Crystal record: VNb2Pt (P42/mmc)

VNb2Pt was derived from TiNb2Pt (P42/mmc) by replacing Ti by V.

How was it computed?
The geometry is from r2SCAN (our DFT code, 500 eV cutoff) under symmetry constraints. Single-point runs followed with the hybrid HSE06 (our DFT code) and PBEsol+SOC (VASP). Values from PBEsol (our DFT code) follow a separate relaxation.

Computing times, on virtual CPUs of a shared AMD EPYC server
Method | k-points | One run
r2SCAN (our DFT code) | 8×8×8 | 67 s on 2 CPUs
PBEsol (our DFT code) | 8×8×8 | 92 s on 1 CPU
PBEsol+SOC (VASP) | 8×8×8 | not given
MS1 (VASP) | 8×8×8 | not given
rSCAN (VASP) | 8×8×8 | not given
HSE06 (our DFT code) | 7×7×7 | 81 s on 12 CPUs
PBEsol+DMFT (w2dynamics) | 8×8×8 | not given
One run is the wall time to compute the 8-atom cell from scratch, at fixed geometry with those k-points, plus any analysis of its bands, orbitals and charges, which differs between methods. DMFT's k-points and times are for primitive cells, which can have fewer atoms, and one run covers its bands and all the iterations of its loop.

r2SCAN tends to overstate a metal's moments. HSE06 tends to make a metal's bands too wide and its moments too large, so a GGA is often nearer to measurement. The density of states is a broadened average over interpolated bands, and can be 20% or more from the value at the Fermi level itself. The spins were started parallel, and another order may lie lower.

Where are the atoms?
data_VNb2Pt
_symmetry_space_group_name_H-M 'P42/mmc'
_symmetry_Int_Tables_number 131
_cell_length_a 5.086
_cell_length_b 5.086
_cell_length_c 5.037
_cell_angle_alpha 90
_cell_angle_beta 90
_cell_angle_gamma 90
loop_
_atom_site_label
_atom_site_fract_x
_atom_site_fract_y
_atom_site_fract_z
V1 0 0 0.25
Nb1 0.5 0.2488 0
Pt1 0 0.5 0

What does the calculation predict?
Property | r2SCAN | HSE06 | PBEsol | PBEsol+SOC
Formation energy (eV/atom) | −0.419 | n/a | −0.368 | n/a
Spin moment per atom (μB) | 0.22 | 0.25 | 0.07 | 0.11
Volume per atom (Å³) | 16.28 | n/a | 15.87 | n/a
Density of states at E_F (states/eV per atom) | 0.86 | 0.52 | 1.37 | 1.32

It has no band gap in r2SCAN, and the states at the Fermi level are mainly Nb d and V d. It has none in HSE06 either. Dynamical mean-field theory (PBEsol+DMFT in w2dynamics; U = 3 eV and J = 0.48 eV on Nb d; U = 4.9 eV and J = 0.64 eV on V d) describes the paramagnet at 600 K. Such results depend on U and J. The paramagnet is a Fermi liquid. It has a mass enhancement of 1.4 and unscreened d moments of up to 0.7 μB.

What is known of its stability?
At 0 K, the machine-learned potential PET-OMat-S finds no imaginary vibration in a supercell of 64 atoms.